Mg4Pd5Au (P4/mmm)

The starting structure is a calculated one from the Alexandria database (agm003646026).

How was it computed?
r2SCAN: meta-GGA DFT (our DFT code), gave the structure
PBEsol: plane-wave DFT (our DFT code), relaxed for itself
PET-MAD-S 1.6: machine-learned potential, relaxed for itself

Computing times, on virtual CPUs of a shared AMD EPYC server
Method | k-points | One run
r2SCAN (our DFT code) | 10×10×2 | 52 s on 1 CPU
r2SCAN (VASP) | 10×10×2 | not given
PBEsol (our DFT code) | 10×10×2 | 37 s on 1 CPU
mBEEF (VASP) | 10×10×2 | not given
r2SCAN+rVV10 (our DFT code) | 10×10×2 | 40 s on 1 CPU
HSE06 (our DFT code) | 10×10×2 | 41 s on 6 CPUs
HSE03 (our DFT code) | 10×10×2 | 44 s on 6 CPUs
PET-MAD-S 1.6 | n/a | under 1 s on 1 CPU
One run is the wall time to compute the 10-atom cell from scratch, at fixed geometry with those k-points, plus any analysis of its bands, orbitals and charges, which differs between methods.

The density of states is a broadened average over interpolated bands, and can be 20% or more from the value at the Fermi level itself.

Where are the atoms?
Tetragonal, P4/mmm (No. 123), with a = 3.222 Å, c = 15.225 Å
Mg 2g (0, 0, 0.1001), 2g (0, 0, 0.3021)
Pd 1c (1/2, 1/2, 0), 2h (1/2, 1/2, 0.1992), 2h (1/2, 1/2, 0.3946)
Au 1b (0, 0, 1/2)

What does the calculation predict?
Formation energy (eV/atom): r2SCAN gives −0.625, PBEsol gives −0.598, PET-MAD-S 1.6 gives −0.631
Volume per atom (Å³): r2SCAN gives 15.80, PBEsol gives 15.58, PET-MAD-S 1.6 gives 15.82
Density of states at E_F (states/eV per atom): r2SCAN gives 0.27, PBEsol gives 0.30
Highest phonon at Γ (cm⁻¹): PBEsol gives 322, PET-MAD-S 1.6 gives 306

It has no band gap in r2SCAN. It has none in HSE06 or HSE03 either. The force field EAM has no result, as it relaxes the parent to another structure.

What is known of its stability?
At 0 K, PBEsol finds it unstable against strain.